Relaxed structures: CoFe

In CoFe, every Fe atom was replaced by Mn, Ru or Rh. Each began in the structure of CoFe, and the atoms and the lattice relaxed within its symmetry.

CoFe (P3m1), spin-polarized, relaxed in PBEsol (GPAW):
{"group": "P3m1", "cell": {"a": 2.468, "c": 12.206}, "sites": [["Co", "1b", "1/3", "2/3", 0.167], ["Co", "1b", "1/3", "2/3", 0.6689], ["Co", "1c", "2/3", "1/3", 0.8314], ["Fe", "1a", 0, 0, 0.0003], ["Fe", "1a", 0, 0, 0.5015], ["Fe", "1c", "2/3", "1/3", 0.331]]}

CoRu (P3m1), spin-polarized, relaxed in PBEsol (GPAW):
{"group": "P3m1", "cell": {"a": 2.592, "c": 12.396}, "sites": [["Co", "1b", "1/3", "2/3", 0.1629], ["Co", "1b", "1/3", "2/3", 0.6743], ["Co", "1c", "2/3", "1/3", 0.8296], ["Ru", "1a", 0, 0, 0.5054], ["Ru", "1a", 0, 0, 0.9977], ["Ru", "1c", "2/3", "1/3", 0.3301]]}

CoRh (P3m1), spin-polarized, relaxed in PBEsol (GPAW):
{"group": "P3m1", "cell": {"a": 2.611, "c": 12.494}, "sites": [["Co", "1b", "1/3", "2/3", 0.1634], ["Co", "1b", "1/3", "2/3", 0.6756], ["Co", "1c", "2/3", "1/3", 0.8274], ["Rh", "1a", 0, 0, 0.5085], ["Rh", "1a", 0, 0, 0.9969], ["Rh", "1c", "2/3", "1/3", 0.3283]]}

CoRh (P3m1), held on the lattice of CoFe, spin-polarized, relaxed in PBEsol (GPAW):
{"group": "P3m1", "cell": {"a": 2.468, "c": 12.205}, "sites": [["Co", "1b", "1/3", "2/3", 0.1628], ["Co", "1b", "1/3", "2/3", 0.6762], ["Co", "1c", "2/3", "1/3", 0.8281], ["Rh", "1a", 0, 0, 0.509], ["Rh", "1a", 0, 0, 0.9966], ["Rh", "1c", "2/3", "1/3", 0.3274]]}
